Relaxed structures: Ti2CGa

The amount of Pb in Ti2CGa was varied, by putting it in place of one Ga atom in cells of 32 and 16 atoms. In each cell the atoms and the lattice relaxed.

Pb substituting for Ga in Ti2CGa (P63/mmc), 12.5% Pb, relaxed in r2SCAN (VASP):
{"group": "P-6m2", "cell": {"a": 6.174, "c": 13.438}, "sites": [["C", "2h", "1/3", "2/3", 0.2458], ["C", "6n", 0.3338, 0.1669, 0.2484], ["Ga", "1e", "2/3", "1/3", 0], ["Ga", "3j", 0.1652, 0.3305, 0], ["Ga", "3k", 0.0046, 0.5023, 0.5], ["Pb", "1b", 0, 0, 0.5], ["Ti", "2g", 0, 0, 0.1637], ["Ti", "2i", "2/3", "1/3", 0.3343], ["Ti", "6n", 0.1694, 0.3387, 0.3314], ["Ti", "6n", 0.5008, 0.0016, 0.1625]]}

Pb substituting for Ga in Ti2CGa (P63/mmc), 12.5% Pb, relaxed in PBE (GPAW):
{"group": "P-6m2", "cell": {"a": 6.189, "c": 13.532}, "sites": [["C", "2h", "1/3", "2/3", 0.2459], ["C", "6n", 0.3338, 0.1669, 0.2483], ["Ga", "1e", "2/3", "1/3", 0], ["Ga", "3j", 0.1661, 0.3321, 0], ["Ga", "3k", 0.0021, 0.5011, 0.5], ["Pb", "1b", 0, 0, 0.5], ["Ti", "2g", 0, 0, 0.1643], ["Ti", "2i", "2/3", "1/3", 0.3333], ["Ti", "6n", 0.1692, 0.3384, 0.3308], ["Ti", "6n", 0.5008, 0.0015, 0.1633]]}

Pb substituting for Ga in Ti2CGa (P63/mmc), 25% Pb, relaxed in r2SCAN (VASP):
16
Lattice="3.111 0 0 -1.5555 2.6942 0 0 0 26.9655" pbc="T T T"
Ti 0 1.796 1.086
Ga 1.555 0.898 3.259
Ti 0 1.796 5.433
C 0 0 6.572
Ti 1.555 0.898 7.685
Pb 0 1.796 10.112
Ti 1.555 0.898 12.54
C 0 0 13.652
Ti 0 1.796 14.791
Ga 1.555 0.898 16.965
Ti 0 1.796 19.138
C 0 0 20.274
Ti 1.555 0.898 21.408
Ga 0 1.796 23.595
Ti 1.555 0.898 25.781
C 0 0 26.915

Pb substituting for Ga in Ti2CGa (P63/mmc), 25% Pb, relaxed in PBE (GPAW):
16
Lattice="3.1182 0 0 -1.5591 2.7004 0 0 0 27.1483" pbc="T T T"
Ti 0 1.8 1.083
Ga 1.559 0.9 3.282
Ti 0 1.8 5.485
C 0 0 6.619
Ti 1.559 0.9 7.733
Pb 0 1.8 10.181
Ti 1.559 0.9 12.629
C 0 0 13.743
Ti 0 1.8 14.877
Ga 1.559 0.9 17.08
Ti 0 1.8 19.278
C 0 0 20.412
Ti 1.559 0.9 21.543
Ga 0 1.8 23.755
Ti 1.559 0.9 25.967
C 0 0 27.098
